Computed properties of Mg2NiCd2Zn (F222)

The starting structure is that of Mg2Cu (Fddd), with half of the Mg replaced by Cd and Cu replaced by equal parts of Ni and Zn in one ordered arrangement.

VASP relaxed the cell in r2SCAN, with PBE PAW potentials (Mg, Ni, Zn, Cd), a 450 eV cutoff, Gaussian smearing of 0.1 eV. A copy was also relaxed with the machine-learned potential PET-OMat-S.

Computing times, on virtual CPUs of a shared AMD EPYC server
Method | k-points | One run
r2SCAN (VASP) | 7×7×7 | 3.3 min on 16 CPUs
SCAN (VASP) | 7×7×7 | 7.8 min on 8 CPUs
PET-OMat-S | n/a | under 1 s on 1 CPU
One run is the wall time to compute the 12-atom cell from scratch, at fixed geometry with those k-points, plus any analysis of its bands, orbitals and charges, which differs between methods.

The properties listed below are for a state with no moment on Ni. The density of states is a broadened average over interpolated bands, and can be 20% or more from the value at the Fermi level itself. The k-mesh alone can make changes of about 3% in the density of states, so its trend here is hardly resolved.

The crystal is orthorhombic, F222 (No. 22), with a = 5.349 Å, b = 8.665 Å, c = 18.414 Å. Its sites are Mg 8h (1/4, 1/4, 0.1626), 8f (0, 0.339, 0); Ni 8g (0, 0, 0.3736); Zn 8h (1/4, 1/4, 0.6253); Cd 8g (0, 0, 0.0778), 8i (1/4, 0.067, 3/4).

At 0 K, PET-OMat-S finds no imaginary vibration in a supercell of 48 atoms.

Property | Method and value
Formation energy (eV/atom) | r2SCAN gives −0.105, PET-OMat-S gives −0.119
Volume per atom (Å³) | r2SCAN gives 17.78, PET-OMat-S gives 18.37
Bulk modulus (GPa) | PET-OMat-S gives 62
Density of states within 0.4 eV of E_F (states/eV per atom) | r2SCAN gives 0.29

It has no band gap in r2SCAN. Local-orbital PBEsol in the program CP2K has no result, as its relaxation didn't settle in 14 steps.